Relaxed structures: Ti4NbReIr2

One point defect at a time was put into Ti4NbReIr2: Ti vacancy (14-fold site); Re vacancy; Re-on-Ir antisite. The perfect cell has 32 atoms. Its lattice was held, and the atoms relaxed.

Ti4NbReIr2 (R-3m), relaxed in LDA (VASP):
{"group": "R-3m", "cell": {"a": 4.355, "c": 21.317}, "sites": [["Ir", "6c", 0, 0, 0.2499], ["Nb", "3b", 0, 0, 0.5], ["Re", "3a", 0, 0, 0], ["Ti", "6c", 0, 0, 0.1232], ["Ti", "6c", 0, 0, 0.3732]]}

A neutral Ti vacancy (14-fold site) in Ti4NbReIr2 (R-3m), 32-atom cell, relaxed in LDA (VASP):
{"group": "R3m", "cell": {"a": 8.71, "c": 21.317}, "sites": [["Ir", "3a", 0, 0, 0.2465], ["Ir", "3a", 0, 0, 0.746], ["Ir", "9b", 0.1671, 0.3343, 0.0788], ["Ir", "9b", 0.1673, 0.3345, 0.5793], ["Nb", "3a", 0, 0, 0.6191], ["Nb", "9b", 0.0004, 0.5002, 0.4958], ["Re", "3a", 0, 0, 0.9957], ["Re", "9b", 0.0013, 0.5007, 0.9962], ["Ti", "3a", 0, 0, 0.1197], ["Ti", "3a", 0, 0, 0.3721], ["Ti", "3a", 0, 0, 0.8719], ["Ti", "9b", 0.0101, 0.505, 0.121], ["Ti", "9b", 0.1667, 0.3335, 0.7037], ["Ti", "9b", 0.1673, 0.3346, 0.9552], ["Ti", "9b", 0.1694, 0.3388, 0.204]]}

A neutral Re vacancy in Ti4NbReIr2 (R-3m), 32-atom cell, relaxed in LDA (VASP):
{"group": "R-3m", "cell": {"a": 8.71, "c": 21.317}, "sites": [["Ir", "6c", 0, 0, 0.25], ["Ir", "18h", 0.0001, 0.5, 0.2502], ["Nb", "3b", 0, 0, 0.5], ["Nb", "9d", 0, 0.5, 0.5], ["Re", "9e", 0, 0.5, 0], ["Ti", "6c", 0, 0, 0.1202], ["Ti", "6c", 0, 0, 0.3728], ["Ti", "18h", 0.0014, 0.5007, 0.8768], ["Ti", "18h", 0.0046, 0.5023, 0.6276]]}

A neutral Re-on-Ir antisite in Ti4NbReIr2 (R-3m), 32-atom cell, relaxed in LDA (VASP):
{"group": "R3m", "cell": {"a": 8.71, "c": 21.317}, "sites": [["Ir", "3a", 0, 0, 0.2506], ["Ir", "9b", 0.1667, 0.3334, 0.0832], ["Ir", "9b", 0.1669, 0.3338, 0.5836], ["Nb", "3a", 0, 0, 0], ["Nb", "9b", 0.1668, 0.3336, 0.3336], ["Re", "3a", 0, 0, 0.5], ["Re", "3a", 0, 0, 0.7484], ["Re", "9b", 0, 0.5, 0.5001], ["Ti", "3a", 0, 0, 0.1272], ["Ti", "3a", 0, 0, 0.3772], ["Ti", "3a", 0, 0, 0.6231], ["Ti", "3a", 0, 0, 0.8728], ["Ti", "9b", 0.1667, 0.3334, 0.4602], ["Ti", "9b", 0.1667, 0.3334, 0.9562], ["Ti", "9b", 0.1668, 0.3335, 0.7103], ["Ti", "9b", 0.1668, 0.3336, 0.2063]]}
